Computed properties of HfW3Si8 (Cmmm)

HfW3Si8 was built from NbW3Si8 (Cmmm; itself made from WSi2 by substitution) by replacing Nb by Hf.

How was it computed?
Structure relaxed by PBEsol in the program VASP. Relaxed separately: the machine-learned potential PET-OMAD-S.

Computing times, on virtual CPUs of a shared server
Method | k-points | One run
PBEsol (VASP) | 8×8×3 | 2.9 min on 1 CPU
PET-OMAD-S | n/a | under 1 s on 1 CPU
One run is the wall time to compute the 12-atom cell from scratch, at fixed geometry with those k-points, plus any analysis of its bands, orbitals and charges, which differs between methods.

The density of states is a broadened average over interpolated bands, and can be 20% or more from the value at the Fermi level itself. A review of the runs doubts the density of states from PBEsol (VASP), as the k-mesh, or the interpolation on it, may be too coarse.

Where are the atoms?
The crystal is orthorhombic (Cmmm). Its primitive cell in extended XYZ format, in Å:
12
Lattice="-3.9813 2.2952 0 3.9813 2.2952 0 0 0 -9.1389" pbc="T T T"
Si 1.323 2.295 0
Si -1.323 2.295 0
Si -2.652 2.295 -2.253
Si 2.652 2.295 -2.253
Si 1.332 2.295 -4.569
Si -1.332 2.295 -4.569
Si -2.652 2.295 -6.886
Si 2.652 2.295 -6.886
Hf 0 0 -4.569
W 0 0 0
W 0 2.295 -2.262
W 0 2.295 -6.877

What does the calculation predict?
Formation energy (eV/atom): PBEsol gives −0.432, PET-OMAD-S gives −0.422
Volume per atom (Å³): PBEsol gives 13.92, PET-OMAD-S gives 13.93
Bulk modulus (GPa): PET-OMAD-S gives 192
Density of states within 0.4 eV of E_F (states/eV per atom): PBEsol gives 0.23

It has no band gap in PBEsol, and the states at the Fermi level are mainly W d and Hf d.

What is known of its stability?
At 0 K, PET-OMAD-S finds no imaginary vibration in a supercell of 48 atoms.